Monoclinic MnZnGe from first principles

The starting structure is that of CrNiSi (Pnma), with Cr replaced by Mn, Ni replaced by Zn, and Si replaced by Ge.

Method
VASP relaxed the atoms and the lattice in PBE, with PBE PAW potentials (Mn_pv, Zn, Ge_d), a 520 eV cutoff, Gaussian smearing of 0.1 eV and 8×5×2 k-points along the computed cell's own vectors. The spins are collinear and spin–orbit coupling is left out, so no moment has an orbital part. An atom's moment is the part within a sphere round it, so the atoms' moments needn't add up to the cell's. In a test, such moments on V to Ni lay typically 0.2 to 0.4 μB from measured ordered moments. In a test, a search of spin orders like the one below ended with antiparallel spins for three in four known antiferromagnets, and with parallel ones for seven in eight ferromagnets.

Computing times, on virtual CPUs of a shared Intel Xeon server
Method | k-points | Work | Runs | Total CPU time
PBE (VASP) | 8×5×2 | 1 cell of 24 atoms, relaxed | 14 | 13 h
A total includes any relaxation, mostly from another method's geometry, and further runs for band edges, spin states, other properties or references, whose cells and meshes can differ.

The atoms moved far, or the cell changed much in shape, as it relaxed. So its bonds may not be those of the starting structure. The relaxed crystal lies within 0.1 Å of the higher symmetry Pnma. In a test of crystals so near a higher symmetry, about one in twenty had stopped over 1 meV per atom short of its minimum. The PBE formation energy is against the pure elements, each relaxed by the same method, and has no fitted corrections. In a test on known compounds, such values lay typically 0.05 eV per atom from measured enthalpies, and over 0.18 in one case of ten.

Structure
The crystal is monoclinic (P21/m). Its 24-atom cell in JSON:
{"lattice_angstrom": [[0.0, -3.5972, 0.0], [-5.6607, 0.0, -0.007], [-0.0208, 0.0, -16.897]], "species": ["Mn", "Mn", "Mn", "Mn", "Mn", "Mn", "Mn", "Mn", "Zn", "Zn", "Zn", "Zn", "Zn", "Zn", "Zn", "Zn", "Ge", "Ge", "Ge", "Ge", "Ge", "Ge", "Ge", "Ge"], "fractional": [[0.75, 0.3708, 0.6172], [0.75, 0.8685, 0.6307], [0.25, 0.6292, 0.8828], [0.25, 0.1315, 0.8693], [0.75, 0.3708, 0.1172], [0.75, 0.8685, 0.1307], [0.25, 0.6292, 0.3828], [0.25, 0.1315, 0.3693], [0.75, 0.3848, 0.7892], [0.75, 0.8838, 0.9622], [0.25, 0.6152, 0.7108], [0.25, 0.1162, 0.5378], [0.75, 0.3848, 0.2892], [0.75, 0.8838, 0.4622], [0.25, 0.6152, 0.2108], [0.25, 0.1162, 0.0378], [0.75, 0.3674, 0.9487], [0.75, 0.8679, 0.8039], [0.25, 0.6326, 0.5513], [0.25, 0.1321, 0.6961], [0.75, 0.3674, 0.4487], [0.75, 0.8679, 0.3039], [0.25, 0.6326, 0.0513], [0.25, 0.1321, 0.1961]]}

Spin moments in μB, in the same order of atoms:
PBE: 2.55 2.58 2.55 2.58 −2.55 −2.58 −2.55 −2.58 −0.05 −0.02 −0.05 −0.02 0.05 0.02 0.05 0.02 −0.06 −0.10 −0.06 −0.10 0.06 0.10 0.06 0.10

Results
Property | Method and value
Net spin moment of the 24-atom cell | PBE gives 0.00 μB
Formation energy | PBE gives 0.098 eV/atom
Volume | PBE gives 14.34 Å³ per atom

In PBE the state given has antiparallel spins that cancel, and no gap or one of under 0.1 eV. Its spins started with sizes of 4 μB on Mn. The cell was doubled to hold this order. The crystal was first relaxed from a start with parallel spins, and two other patterns of signs were then tried at that geometry. The lower lay 38 meV per atom of Mn below the first state, so it was relaxed in its turn and is the one given. The first had parallel spins, with a net moment of 16.28 μB for this cell. An order that wasn't tried may lie lower. The relaxation kept the symmetry of the atoms and their starting spins. Any distortions of under 0.02 Å were then averaged out. The crystal started in the space group Pnma and ended in P21/m. That change may belong to this one state at 0 K, and need not be seen in a sample.

As the formation energy is positive, the crystal is unstable against its elements in this method.